Relaxed structures: GaAs

The outermost plane of As on both faces of a (110) film of GaAs was replaced by N or Sb. The film has 10 atoms in its cell. They relaxed, at the in-plane lattice that an earlier step gave it.

A (110) film of GaAs, about 10 Å thick, relaxed in PBE (VASP):
10
Lattice="5.7679 0 0 0 4.0785 0 0 0 21.1322" pbc="T T F"
As 4.393 0 6.277
Ga 3.19 2.039 6.963
Ga 5.626 0 8.463
As 1.307 2.039 8.541
As 4.239 0 10.566
Ga 2.78 2.039 10.566
As 1.307 2.039 12.591
Ga 5.626 0 12.669
Ga 3.19 2.039 14.169
As 4.393 0 14.856

A (110) film of GaAs, about 10 Å thick, with N for the outermost As, relaxed in PBE (VASP):
10
Lattice="5.7679 0 0 0 4.0785 0 0 0 21.6277" pbc="T T F"
N 4.119 0 7.362
Ga 3.474 2.039 7.398
Ga 5.586 0 8.608
As 1.317 2.039 8.707
As 4.294 0 10.814
Ga 2.765 2.039 10.814
As 1.317 2.039 12.921
Ga 5.586 0 13.019
Ga 3.474 2.039 14.229
N 4.119 0 14.266

A (110) film of GaAs, about 10 Å thick, with Sb for the outermost As, relaxed in PBE (VASP):
10
Lattice="5.7679 0 0 0 4.0785 0 0 0 21.6277" pbc="T T F"
Sb 4.449 0 6.267
Ga 3.086 2.039 7.134
Ga 5.64 0 8.709
As 1.317 2.039 8.817
As 4.255 0 10.814
Ga 2.811 2.039 10.814
As 1.317 2.039 12.811
Ga 5.64 0 12.919
Ga 3.086 2.039 14.493
Sb 4.449 0 15.36
